Relaxed structures: CrMn2Ga

In CrMn2Ga, every Mn atom was replaced by Fe or Ru. Each began in the structure of CrMn2Ga, and the atoms and the lattice relaxed within its symmetry.

CrMn2Ga (Fm-3m), spin-polarized, relaxed in AM05 (VASP) (doubtful):
{"group": "Fm-3m", "cell": {"a": 5.647}, "sites": [["Cr", "4a", 0, 0, 0], ["Ga", "4b", 0, 0, 0.5], ["Mn", "8c", 0.25, 0.25, 0.25]]}

CrMn2Ga (Fm-3m), spin-polarized, relaxed in r2SCAN-L (VASP) (doubtful):
{"group": "Fm-3m", "cell": {"a": 6.018}, "sites": [["Cr", "4a", 0, 0, 0], ["Ga", "4b", 0, 0, 0.5], ["Mn", "8c", 0.25, 0.25, 0.25]]}

CrFe2Ga (Fm-3m), spin-polarized, relaxed in r2SCAN (our DFT code) (doubtful):
{"group": "Fm-3m", "cell": {"a": 5.798}, "sites": [["Cr", "4a", 0, 0, 0], ["Fe", "8c", 0.25, 0.25, 0.25], ["Ga", "4b", 0, 0, 0.5]]}

CrFe2Ga (Fm-3m), spin-polarized, relaxed in PBEsol (our DFT code):
{"group": "Fm-3m", "cell": {"a": 5.61}, "sites": [["Cr", "4a", 0, 0, 0], ["Fe", "8c", 0.25, 0.25, 0.25], ["Ga", "4b", 0, 0, 0.5]]}

CrFe2Ga (Fm-3m), spin-polarized, relaxed in AM05 (VASP):
{"group": "Fm-3m", "cell": {"a": 5.599}, "sites": [["Cr", "4a", 0, 0, 0], ["Fe", "8c", 0.25, 0.25, 0.25], ["Ga", "4b", 0, 0, 0.5]]}

CrFe2Ga (Fm-3m), spin-polarized, relaxed in r2SCAN-L (VASP):
{"group": "Fm-3m", "cell": {"a": 5.65}, "sites": [["Cr", "4a", 0, 0, 0], ["Fe", "8c", 0.25, 0.25, 0.25], ["Ga", "4b", 0, 0, 0.5]]}

CrRu2Ga (Fm-3m), spin-polarized, relaxed in AM05 (VASP):
{"group": "Fm-3m", "cell": {"a": 5.903}, "sites": [["Cr", "4a", 0, 0, 0], ["Ga", "4b", 0, 0, 0.5], ["Ru", "8c", 0.25, 0.25, 0.25]]}

CrRu2Ga (Fm-3m), spin-polarized, relaxed in r2SCAN-L (VASP):
{"group": "Fm-3m", "cell": {"a": 5.976}, "sites": [["Cr", "4a", 0, 0, 0], ["Ga", "4b", 0, 0, 0.5], ["Ru", "8c", 0.25, 0.25, 0.25]]}

CrRu2Ga (Fm-3m), held on the lattice of CrMn2Ga, spin-polarized, relaxed in r2SCAN (our DFT code) (doubtful):
{"group": "Fm-3m", "cell": {"a": 6.142}, "sites": [["Cr", "4a", 0, 0, 0], ["Ga", "4b", 0, 0, 0.5], ["Ru", "8c", 0.25, 0.25, 0.25]]}

CrRu2Ga (Fm-3m), held on the lattice of CrMn2Ga, spin-polarized, relaxed in PBEsol (our DFT code):
{"group": "Fm-3m", "cell": {"a": 5.663}, "sites": [["Cr", "4a", 0, 0, 0], ["Ga", "4b", 0, 0, 0.5], ["Ru", "8c", 0.25, 0.25, 0.25]]}

CrRu2Ga (Fm-3m), held on the lattice of CrMn2Ga, spin-polarized, relaxed in AM05 (VASP):
{"group": "Fm-3m", "cell": {"a": 5.647}, "sites": [["Cr", "4a", 0, 0, 0], ["Ga", "4b", 0, 0, 0.5], ["Ru", "8c", 0.25, 0.25, 0.25]]}

CrRu2Ga (Fm-3m), held on the lattice of CrMn2Ga, spin-polarized, relaxed in r2SCAN-L (VASP):
{"group": "Fm-3m", "cell": {"a": 6.019}, "sites": [["Cr", "4a", 0, 0, 0], ["Ga", "4b", 0, 0, 0.5], ["Ru", "8c", 0.25, 0.25, 0.25]]}
